Relaxed structures: GeSiO4

In GeSiO4, one Ge atom in 4 was replaced by Al, Ga or Sb. All runs used one cell of 24 atoms, in which the atoms and the lattice relaxed.

Sb substituting for Ge in GeSiO4 (C2221), 1 in 4, spin-polarized, relaxed in PBEsol (VASP):
{"group": "C2", "cell": {"a": 16.15, "b": 6.918, "c": 7.28, "beta": 114.47}, "sites": [["Ge", "2b", 0, 0.5609, 0.5], ["Ge", "4c", 0.2484, 0.6894, 0.2392], ["O", "4c", 0.0367, 0.4118, 0.3543], ["O", "4c", 0.0379, 0.9205, 0.8599], ["O", "4c", 0.0958, 0.6921, 0.6523], ["O", "4c", 0.1248, 0.1711, 0.2222], ["O", "4c", 0.153, 0.0559, 0.7115], ["O", "4c", 0.155, 0.555, 0.2255], ["O", "4c", 0.2171, 0.8124, 0.012], ["O", "4c", 0.2213, 0.3593, 0.5669], ["Sb", "2a", 0, 0.1149, 0], ["Si", "4c", 0.1258, 0.8704, 0.8135], ["Si", "4c", 0.1359, 0.3741, 0.3469]]}
